Y3Au2Cu3 (P-62m)

Y3Au2Cu3 was modelled from Y3Au2Ag3 (P-62m) by replacing Ag by Cu.

The geometry is from r2SCAN (VASP, 500 eV cutoff) under symmetry constraints. Values from PBEsol (VASP), the machine-learned potential PET-OMat-S and SG4 (VASP) follow a separate relaxation.

Computing times, on virtual CPUs of a shared AMD EPYC server
Method | k-points | One run
r2SCAN (VASP) | 6×6×9 | 4.4 min on 2 CPUs
PBEsol (VASP) | 6×6×9 | 3.2 min on 1 CPU
SG4 (VASP) | 6×6×9 | 3.3 min on 1 CPU
PET-OMat-S | n/a | under 1 s on 1 CPU
One run is the wall time to compute the 8-atom cell from scratch, at fixed geometry with those k-points, plus any analysis of its bands, orbitals and charges, which differs between methods.

SG4 is a GGA for solids, built on the semiclassical atom's expansion to fourth order. The density of states is a broadened average over interpolated bands, and can be 20% or more from the value at the Fermi level itself.

The crystal is hexagonal, P-62m (No. 189), with a = 6.868 Å, c = 4.008 Å. Its sites are Y 3f (0, 0.6387, 0); Cu 3g (0, 0.2180, 1/2); Au 2d (1/3, 2/3, 1/2).

Formation energy (eV/atom): r2SCAN gives −0.477, PBEsol gives −0.440, PET-OMat-S gives −0.478, SG4 gives −0.411
Volume per atom (Å³): r2SCAN gives 20.47, PBEsol gives 19.83, PET-OMat-S gives 20.75, SG4 gives 19.88
Bulk modulus (GPa): PET-OMat-S gives 79
Density of states at E_F (states/eV per atom): r2SCAN gives 0.75, PBEsol gives 0.79, SG4 gives 0.80

It has no band gap in r2SCAN.

At 0 K, PET-OMat-S finds a vibration that is very soft or unstable.